Relaxed structures: In3GaSe4

Biaxial strain was applied to In3GaSe4 in the (0001) plane. Positive strain is tensile. The atoms and the rest of the lattice relaxed, so that the only stress is the imposed one.

In3GaSe4 (P3m1), -1% biaxial strain in the (0001) plane, relaxed in PBE+D3(BJ) (VASP):
{"group": "P3m1", "cell": {"a": 3.922, "c": 16.698}, "sites": [["Ga", "1a", 0, 0, 0.8332], ["In", "1a", 0, 0, 0.6761], ["In", "1c", "2/3", "1/3", 0.1654], ["In", "1c", "2/3", "1/3", 0.3323], ["Se", "1a", 0, 0, 0.0844], ["Se", "1a", 0, 0, 0.4131], ["Se", "1c", "2/3", "1/3", 0.5953], ["Se", "1c", "2/3", "1/3", 0.9003]]}

In3GaSe4 (P3m1), -2% biaxial strain in the (0001) plane, relaxed in PBE+D3(BJ) (VASP):
{"group": "P3m1", "cell": {"a": 3.883, "c": 16.794}, "sites": [["Ga", "1a", 0, 0, 0.8328], ["In", "1a", 0, 0, 0.6767], ["In", "1c", "2/3", "1/3", 0.1659], ["In", "1c", "2/3", "1/3", 0.3317], ["Se", "1a", 0, 0, 0.0841], ["Se", "1a", 0, 0, 0.4134], ["Se", "1c", "2/3", "1/3", 0.595], ["Se", "1c", "2/3", "1/3", 0.9005]]}

In3GaSe4 (P3m1), -3% biaxial strain in the (0001) plane, relaxed in PBE+D3(BJ) (VASP):
{"group": "P3m1", "cell": {"a": 3.843, "c": 16.886}, "sites": [["Ga", "1a", 0, 0, 0.8322], ["In", "1a", 0, 0, 0.6771], ["In", "1c", "2/3", "1/3", 0.1666], ["In", "1c", "2/3", "1/3", 0.3313], ["Se", "1a", 0, 0, 0.0839], ["Se", "1a", 0, 0, 0.4138], ["Se", "1c", "2/3", "1/3", 0.5945], ["Se", "1c", "2/3", "1/3", 0.9006]]}

In3GaSe4 (P3m1), -3% biaxial strain in the (0001) plane, other dimensions held, relaxed in PBE+D3(BJ) (VASP):
{"group": "P3m1", "cell": {"a": 3.843, "c": 16.597}, "sites": [["Ga", "1a", 0, 0, 0.8335], ["In", "1a", 0, 0, 0.6762], ["In", "1c", "2/3", "1/3", 0.1654], ["In", "1c", "2/3", "1/3", 0.3323], ["Se", "1a", 0, 0, 0.0816], ["Se", "1a", 0, 0, 0.4158], ["Se", "1c", "2/3", "1/3", 0.5926], ["Se", "1c", "2/3", "1/3", 0.9026]]}
